Relaxed structures: PtSn3P2

The amount of Ge in PtSn3P2 was varied, by putting it in place of one P atom (site 1 of 4) in cells of 36, 24 and 12 atoms. In each cell the atoms and the lattice relaxed.

Ge substituting for P (site 1 of 4) in PtSn3P2 (P1), 8.33% Ge, relaxed in r2SCAN (our DFT code):
36
Lattice="7.3949 -5.8206 0.0586 -4.9218 0.519 -8.8963 8.9011 5.6468 0.0057" pbc="T T T"
Pt 2.469 -5.205 -8.83
Sn 4.917 -1.862 -8.173
Sn -0.516 -1.806 -8.199
Sn 2.958 3.897 -8.215
P 4.341 1.841 -7.553
P -1.082 1.899 -7.588
P 9.777 1.803 -7.524
Sn -3.102 0.496 -6.854
Sn 2.308 0.417 -6.831
Sn 7.754 0.367 -6.815
P 9.211 -1.574 -5.868
P 3.773 -1.49 -5.888
P 7.247 4.209 -5.922
Sn 7.097 -2.964 -5.312
Sn 1.652 -2.882 -5.304
Sn 5.15 2.796 -5.346
P 6.445 0.742 -4.597
P 0.969 0.782 -4.619
Ge 11.836 0.634 -4.528
Pt 5.409 -1.365 -3.972
Pt -0.076 -1.304 -4.006
Pt 10.794 -1.537 -3.937
Sn 4.389 -3.567 -2.898
Sn 2.387 2.099 -2.949
Sn 7.865 2.104 -2.948
Sn 3.937 -0.077 -2.176
Sn 9.394 -0.117 -2.183
Sn 14.794 -0.143 -2.133
Sn 12.329 -1.493 -1.681
Sn 1.449 -1.385 -1.699
Sn 6.907 -1.447 -1.682
P 11.632 2.127 -0.862
P 6.215 2.173 -0.915
P 8.166 -3.605 -0.848
Pt 5.44 0.041 0.017
Pt 10.861 -0.014 0.041

Ge substituting for P (site 1 of 4) in PtSn3P2 (P1), 8.33% Ge, relaxed in PBEsol (our DFT code):
36
Lattice="7.3465 -5.8013 0.0541 -4.8841 0.5178 -8.8506 8.8339 5.6167 0.0042" pbc="T T T"
Pt 2.46 -5.177 -8.779
Pt 5.906 0.507 -8.806
Pt 0.523 0.566 -8.828
Sn -0.497 -1.802 -8.17
Sn 2.941 3.872 -8.188
Sn 4.891 -1.859 -8.145
P -1.057 1.885 -7.568
P 4.328 1.819 -7.535
P 9.73 1.778 -7.499
Sn 2.3 0.407 -6.794
Sn 7.71 0.353 -6.783
Sn -3.068 0.489 -6.826
P 7.214 4.172 -5.885
P 9.166 -1.592 -5.833
P 3.768 -1.5 -5.847
Sn 7.041 -2.959 -5.289
Sn 1.642 -2.876 -5.269
Sn 5.11 2.775 -5.322
P 6.401 0.723 -4.572
P 0.956 0.769 -4.592
Ge 11.765 0.609 -4.499
Pt -0.081 -1.288 -4.002
Pt 5.366 -1.347 -3.976
Pt 10.709 -1.539 -3.938
Sn 4.349 -3.526 -2.87
Sn 2.348 2.102 -2.921
Sn 7.796 2.107 -2.927
Sn 3.91 -0.067 -2.167
Sn 9.333 -0.108 -2.182
Sn 14.69 -0.138 -2.13
Sn 6.852 -1.452 -1.678
Sn 12.235 -1.506 -1.678
Sn 1.428 -1.389 -1.692
P 6.15 2.147 -0.908
P 11.528 2.101 -0.853
P 8.088 -3.603 -0.837

Ge substituting for P (site 1 of 4) in PtSn3P2 (P1), 12.5% Ge, relaxed in r2SCAN (our DFT code):
24
Lattice="3.4713 5.7172 -0.0193 7.3941 -5.8301 0.0604 -4.9208 0.5232 -8.9008" pbc="T T T"
Pt 2.486 -5.209 -8.839
Sn 4.923 -1.858 -8.176
Sn -0.508 -1.801 -8.21
P -1.081 1.905 -7.59
P 4.348 1.869 -7.57
Sn -3.096 0.5 -6.85
Sn 2.325 0.431 -6.844
P 1.828 4.274 -5.952
P 3.771 -1.5 -5.892
Sn -0.286 2.866 -5.375
Sn 1.652 -2.888 -5.323
Ge 6.39 0.69 -4.555
P 0.999 0.806 -4.62
Pt 5.367 -1.47 -3.964
Pt -0.06 -1.296 -4.011
Sn 2.431 2.177 -2.976
Sn 4.355 -3.632 -2.868
Sn 3.97 -0.046 -2.216
Sn 9.36 -0.117 -2.146
Sn 6.88 -1.471 -1.694
Sn 1.471 -1.366 -1.711
P 8.183 -3.608 -0.863
P 6.191 2.196 -0.874
Pt 5.429 0.05 0.016

Ge substituting for P (site 1 of 4) in PtSn3P2 (P1), 12.5% Ge, relaxed in PBEsol (our DFT code):
24
Lattice="3.4425 5.6933 -0.0186 7.3407 -5.8105 0.0566 -4.8814 0.5209 -8.8564" pbc="T T T"
Pt 2.476 -5.18 -8.788
Pt 0.512 0.576 -8.834
Sn 4.896 -1.856 -8.151
Sn -0.493 -1.797 -8.182
P -1.054 1.889 -7.569
P 4.335 1.849 -7.547
Sn 2.316 0.421 -6.809
Sn -3.064 0.495 -6.82
P 3.764 -1.513 -5.855
P 1.831 4.244 -5.912
Sn 1.636 -2.879 -5.296
Sn -0.287 2.85 -5.348
P 0.994 0.791 -4.591
Ge 6.347 0.674 -4.524
Pt 5.313 -1.468 -3.966
Pt -0.064 -1.275 -4.01
Sn 2.402 2.189 -2.954
Sn 4.306 -3.6 -2.833
Sn 3.947 -0.029 -2.213
Sn 9.288 -0.109 -2.139
Sn 6.818 -1.482 -1.689
Sn 1.454 -1.364 -1.708
P 8.105 -3.609 -0.856
P 6.116 2.178 -0.858

Ge substituting for P (site 1 of 4) in PtSn3P2 (P1), 25% Ge, relaxed in r2SCAN (our DFT code):
12
Lattice="5.4217 -0.0489 0.0197 -1.9493 5.8053 -0.0473 -0.5128 -0.4821 8.912" pbc="T T T"
Sn 2.464 3.488 0.652
P 3.842 1.418 1.294
Sn 1.837 -0.007 2.042
P 1.319 3.832 2.935
Sn -0.808 2.427 3.514
Ge 0.453 0.275 4.319
Pt 2.868 3.889 4.87
Sn 1.886 1.698 5.984
Sn 1.483 5.279 6.66
Sn -1.024 3.911 7.138
P 0.264 1.773 8.02
Pt -0.498 -0.37 8.903

Ge substituting for P (site 1 of 4) in PtSn3P2 (P1), 25% Ge, relaxed in PBEsol (our DFT code):
12
Lattice="5.3732 -0.0431 0.0151 -1.9257 5.7824 -0.0417 -0.5163 -0.475 8.8813" pbc="T T T"
Sn 2.452 3.481 0.636
P 3.829 1.412 1.275
Sn 1.825 -0.004 2.025
P 1.326 3.807 2.933
Sn -0.802 2.417 3.507
Ge 0.465 0.26 4.312
Pt 2.827 3.883 4.835
Sn 1.844 1.725 5.985
Sn 1.468 5.279 6.635
Sn -1.026 3.893 7.111
P 0.231 1.765 8.009
Pt -0.498 -0.354 8.879

Ge substituting for P (site 1 of 4) in PtSn3P2 (P1), 25% Ge, relaxed in PBE (CP2K):
12
Lattice="5.5088 -0.0508 0.0152 -1.9817 5.8866 -0.0508 -0.5289 -0.4958 9.0362" pbc="T T T"
Sn 2.51 3.533 0.662
P 3.922 1.431 1.301
Sn 1.881 -0.013 2.048
P 1.348 3.877 2.991
Sn -0.821 2.454 3.569
Ge 0.467 0.249 4.37
Pt 2.89 3.944 4.915
Sn 1.886 1.729 6.071
Sn 1.489 5.365 6.737
Sn -1.045 3.961 7.241
P 0.252 1.78 8.144
Pt -0.522 -0.361 9.029
